Computed properties of Ga3Te2Se (Cm)

The starting structure is that of GaTe (C2/m), with 1/3 of the Te replaced by Se in one ordered arrangement.

How was it computed?
The geometry is from PBE+D3(BJ) (our DFT code, 420 eV cutoff) under symmetry constraints. Single-point runs followed with the hybrid PBE0@PBE (GPAW). Values from the machine-learned potential MACE-MPA-0+D3(BJ) follow a separate relaxation.

Computing times, on virtual CPUs of a shared Intel Xeon (Granite Rapids) server
Method | k-points | One run
PBE+D3(BJ) (our DFT code) | 6×6×3 | 1.7 min on 6 CPUs
r2SCAN+D3(BJ) (our DFT code) | 6×6×3 | 5.5 min on 2 CPUs
PBE0@PBE (GPAW) | 4×4×2 | not given
MACE-MPA-0+D3(BJ) | n/a | under 1 s on 1 CPU
One run is the wall time to compute the 12-atom cell from scratch, at fixed geometry with those k-points, plus any analysis of its bands, orbitals and charges, which differs between methods.

Spin-orbit coupling is left out of the properties listed below, though the crystal holds Te.

Where are the atoms?
The crystal is monoclinic (Cm). Its primitive cell in extended XYZ format, in Å:
12
Lattice="0 -4.0101 0 -8.4518 2.005 -0.1989 2.657 0 -9.8385" pbc="T T T"
Ga -1.139 0 -4.217
Ga -4.557 -2.005 -5.88
Ga -3.268 0 -3.049
Ga -2.425 -2.005 -7.054
Ga -1.045 -2.005 -0.76
Ga -5.086 0 -9.081
Se -2.591 0 -0.66
Se -5.865 0 -6.717
Te -3.361 -2.005 -9.556
Te -0.688 0 -6.837
Te -5 -2.005 -3.27
Te 0.256 -2.005 -3.142

What does the calculation predict?
Band gap (eV): PBE+D3(BJ) gives 0.77, PBE0@PBE gives 1.90
Formation energy (eV/atom): PBE+D3(BJ) gives −0.381, MACE-MPA-0+D3(BJ) gives −0.386
Volume per atom (Å³): PBE+D3(BJ) gives 27.96, MACE-MPA-0+D3(BJ) gives 27.64
Bulk modulus (GPa): MACE-MPA-0+D3(BJ) gives 25
Harmonic-mean electron mass (m_e): PBE+D3(BJ) gives 0.196

In PBE+D3(BJ) the gap is direct; the valence edge is mainly Te p and Ga p.

What is known of its stability?
At 0 K, MACE-MPA-0+D3(BJ) finds no imaginary vibration in a supercell of 24 atoms.